Relaxed structures: Hg2Cd2Se3Te

Biaxial strain was applied to Hg2Cd2Se3Te in the (100) plane. Positive strain is tensile. Indices refer to the conventional cell of the ordered crystal (Pm). On the hexagonal axes of the simpler crystal in which Se and Te aren't told apart, (100) is of the type {0001}. The atoms and the rest of the lattice relaxed, so that the only stress is the imposed one.

Hg2Cd2Se3Te (Pm), relaxed in r2SCAN (our DFT code):
{"group": "Pm", "cell": {"a": 7.233, "b": 4.427, "c": 7.683, "beta": 90.05}, "sites": [["Cd", "1a", 0.0079, 0, 0.3194], ["Cd", "1b", 0.0062, 0.5, 0.8486], ["Hg", "1a", 0.4837, 0, 0.6656], ["Hg", "1b", 0.5044, 0.5, 0.1666], ["Se", "1a", 0.3766, 0, 0.3284], ["Se", "1b", 0.3731, 0.5, 0.8379], ["Se", "1b", 0.8778, 0.5, 0.1697], ["Te", "1a", 0.8738, 0, 0.6637]]}

Hg2Cd2Se3Te (Pm), relaxed in SG4 (VASP):
{"group": "Pm", "cell": {"a": 7.171, "b": 4.396, "c": 7.629, "beta": 90.06}, "sites": [["Cd", "1a", 0.0082, 0, 0.3197], ["Cd", "1b", 0.0059, 0.5, 0.8486], ["Hg", "1a", 0.483, 0, 0.6656], ["Hg", "1b", 0.5036, 0.5, 0.1664], ["Se", "1a", 0.3776, 0, 0.3285], ["Se", "1b", 0.3738, 0.5, 0.8376], ["Se", "1b", 0.8773, 0.5, 0.1701], ["Te", "1a", 0.8739, 0, 0.6636]]}

Hg2Cd2Se3Te (Pm), relaxed in LDA (CP2K):
{"group": "Pm", "cell": {"a": 7.127, "b": 4.352, "c": 7.549, "beta": 90.04}, "sites": [["Cd", "1a", 0.0091, 0, 0.3198], ["Cd", "1b", 0.0068, 0.5, 0.8486], ["Hg", "1a", 0.4816, 0, 0.6652], ["Hg", "1b", 0.5052, 0.5, 0.1665], ["Se", "1a", 0.3774, 0, 0.3279], ["Se", "1b", 0.3736, 0.5, 0.8379], ["Se", "1b", 0.8771, 0.5, 0.1702], ["Te", "1a", 0.8727, 0, 0.6638]]}

Hg2Cd2Se3Te (Pm), -1.5% biaxial strain in the (100) plane, relaxed in r2SCAN (our DFT code):
{"group": "Pm", "cell": {"a": 7.327, "b": 4.361, "c": 7.567, "beta": 90.04}, "sites": [["Cd", "1a", 0.0106, 0, 0.3203], ["Cd", "1b", 0.0094, 0.5, 0.8478], ["Hg", "1a", 0.4848, 0, 0.665], ["Hg", "1b", 0.51, 0.5, 0.1671], ["Se", "1a", 0.3736, 0, 0.3275], ["Se", "1b", 0.3703, 0.5, 0.8387], ["Se", "1b", 0.8757, 0.5, 0.1698], ["Te", "1a", 0.8691, 0, 0.6638]]}

Hg2Cd2Se3Te (Pm), -1.5% biaxial strain in the (100) plane, relaxed in PBEsol (our DFT code):
{"group": "Pm", "cell": {"a": 7.262, "b": 4.322, "c": 7.499, "beta": 90.05}, "sites": [["Cd", "1a", 0.0111, 0, 0.3203], ["Cd", "1b", 0.0092, 0.5, 0.8479], ["Hg", "1a", 0.4847, 0, 0.6651], ["Hg", "1b", 0.5094, 0.5, 0.1669], ["Se", "1a", 0.3741, 0, 0.3276], ["Se", "1b", 0.3705, 0.5, 0.8386], ["Se", "1b", 0.8753, 0.5, 0.17], ["Te", "1a", 0.8692, 0, 0.6636]]}

Hg2Cd2Se3Te (Pm), -0.75% biaxial strain in the (100) plane, relaxed in r2SCAN (our DFT code):
{"group": "Pm", "cell": {"a": 7.28, "b": 4.394, "c": 7.625, "beta": 90.04}, "sites": [["Cd", "1a", 0.0092, 0, 0.3198], ["Cd", "1b", 0.0078, 0.5, 0.8482], ["Hg", "1a", 0.4843, 0, 0.6653], ["Hg", "1b", 0.5071, 0.5, 0.1668], ["Se", "1a", 0.3751, 0, 0.328], ["Se", "1b", 0.3717, 0.5, 0.8383], ["Se", "1b", 0.8767, 0.5, 0.1698], ["Te", "1a", 0.8715, 0, 0.6638]]}

Hg2Cd2Se3Te (Pm), -0.75% biaxial strain in the (100) plane, relaxed in PBEsol (our DFT code):
{"group": "Pm", "cell": {"a": 7.215, "b": 4.354, "c": 7.557, "beta": 90.05}, "sites": [["Cd", "1a", 0.0096, 0, 0.3199], ["Cd", "1b", 0.0076, 0.5, 0.8482], ["Hg", "1a", 0.484, 0, 0.6654], ["Hg", "1b", 0.5067, 0.5, 0.1667], ["Se", "1a", 0.3756, 0, 0.3281], ["Se", "1b", 0.3719, 0.5, 0.8381], ["Se", "1b", 0.8763, 0.5, 0.17], ["Te", "1a", 0.8716, 0, 0.6636]]}

Hg2Cd2Se3Te (Pm), +0.75% biaxial strain in the (100) plane, relaxed in r2SCAN (our DFT code):
{"group": "Pm", "cell": {"a": 7.187, "b": 4.46, "c": 7.74, "beta": 90.05}, "sites": [["Cd", "1a", 0.0066, 0, 0.3191], ["Cd", "1b", 0.0046, 0.5, 0.8488], ["Hg", "1a", 0.483, 0, 0.6659], ["Hg", "1b", 0.5019, 0.5, 0.1663], ["Se", "1a", 0.378, 0, 0.3287], ["Se", "1b", 0.3745, 0.5, 0.8377], ["Se", "1b", 0.8789, 0.5, 0.1697], ["Te", "1a", 0.876, 0, 0.6637]]}

Hg2Cd2Se3Te (Pm), +0.75% biaxial strain in the (100) plane, relaxed in PBEsol (our DFT code):
{"group": "Pm", "cell": {"a": 7.121, "b": 4.42, "c": 7.671, "beta": 90.05}, "sites": [["Cd", "1a", 0.0069, 0, 0.3194], ["Cd", "1b", 0.0044, 0.5, 0.8487], ["Hg", "1a", 0.4824, 0, 0.6659], ["Hg", "1b", 0.5018, 0.5, 0.1663], ["Se", "1a", 0.3786, 0, 0.3288], ["Se", "1b", 0.3747, 0.5, 0.8375], ["Se", "1b", 0.8786, 0.5, 0.1699], ["Te", "1a", 0.876, 0, 0.6637]]}

Hg2Cd2Se3Te (Pm), +1.5% biaxial strain in the (100) plane, relaxed in r2SCAN (our DFT code):
{"group": "Pm", "cell": {"a": 7.141, "b": 4.494, "c": 7.798, "beta": 90.05}, "sites": [["Cd", "1a", 0.0053, 0, 0.3188], ["Cd", "1b", 0.003, 0.5, 0.8491], ["Hg", "1a", 0.4823, 0, 0.6662], ["Hg", "1b", 0.4996, 0.5, 0.1662], ["Se", "1a", 0.3794, 0, 0.3289], ["Se", "1b", 0.3757, 0.5, 0.8375], ["Se", "1b", 0.88, 0.5, 0.1697], ["Te", "1a", 0.8781, 0, 0.6638]]}

Hg2Cd2Se3Te (Pm), +1.5% biaxial strain in the (100) plane, relaxed in PBEsol (our DFT code):
{"group": "Pm", "cell": {"a": 7.075, "b": 4.453, "c": 7.728, "beta": 90.05}, "sites": [["Cd", "1a", 0.0055, 0, 0.3192], ["Cd", "1b", 0.0029, 0.5, 0.8489], ["Hg", "1a", 0.4815, 0, 0.6661], ["Hg", "1b", 0.4996, 0.5, 0.1661], ["Se", "1a", 0.38, 0, 0.329], ["Se", "1b", 0.376, 0.5, 0.8372], ["Se", "1b", 0.8798, 0.5, 0.1698], ["Te", "1a", 0.8781, 0, 0.6637]]}

Hg2Cd2Se3Te (Pm), +1.5% biaxial strain in the (100) plane, relaxed in SG4 (VASP):
{"group": "Pm", "cell": {"a": 7.075, "b": 4.462, "c": 7.745, "beta": 90.05}, "sites": [["Cd", "1a", 0.0055, 0, 0.3191], ["Cd", "1b", 0.0025, 0.5, 0.849], ["Hg", "1a", 0.4814, 0, 0.6661], ["Hg", "1b", 0.4987, 0.5, 0.166], ["Se", "1a", 0.3806, 0, 0.3292], ["Se", "1b", 0.3765, 0.5, 0.8371], ["Se", "1b", 0.8797, 0.5, 0.1699], ["Te", "1a", 0.8784, 0, 0.6636]]}

Hg2Cd2Se3Te (Pm), +1.5% biaxial strain in the (100) plane, relaxed in LDA (CP2K):
{"group": "Pm", "cell": {"a": 7.034, "b": 4.417, "c": 7.664, "beta": 90.04}, "sites": [["Cd", "1a", 0.0064, 0, 0.3192], ["Cd", "1b", 0.0037, 0.5, 0.8491], ["Hg", "1a", 0.4799, 0, 0.6657], ["Hg", "1b", 0.5005, 0.5, 0.1661], ["Se", "1a", 0.3803, 0, 0.3286], ["Se", "1b", 0.3764, 0.5, 0.8374], ["Se", "1b", 0.8793, 0.5, 0.1701], ["Te", "1a", 0.877, 0, 0.6638]]}

Hg2Cd2Se3Te (Pm), +1.5% biaxial strain in the (100) plane, other dimensions held, relaxed in r2SCAN (our DFT code):
{"group": "Pm", "cell": {"a": 7.233, "b": 4.494, "c": 7.798, "beta": 90.04}, "sites": [["Cd", "1a", 0.0063, 0, 0.319], ["Cd", "1b", 0.0046, 0.5, 0.8489], ["Hg", "1a", 0.4839, 0, 0.6662], ["Hg", "1b", 0.5013, 0.5, 0.1662], ["Se", "1a", 0.3778, 0, 0.3289], ["Se", "1b", 0.3743, 0.5, 0.8375], ["Se", "1b", 0.8789, 0.5, 0.1694], ["Te", "1a", 0.8764, 0, 0.6639]]}

Hg2Cd2Se3Te (Pm), +1.5% biaxial strain in the (100) plane, other dimensions held, relaxed in PBEsol (our DFT code):
{"group": "Pm", "cell": {"a": 7.168, "b": 4.453, "c": 7.728, "beta": 90.05}, "sites": [["Cd", "1a", 0.0066, 0, 0.3194], ["Cd", "1b", 0.0045, 0.5, 0.8487], ["Hg", "1a", 0.4831, 0, 0.666], ["Hg", "1b", 0.5013, 0.5, 0.1662], ["Se", "1a", 0.3784, 0, 0.329], ["Se", "1b", 0.3746, 0.5, 0.8374], ["Se", "1b", 0.8786, 0.5, 0.1695], ["Te", "1a", 0.8763, 0, 0.6639]]}
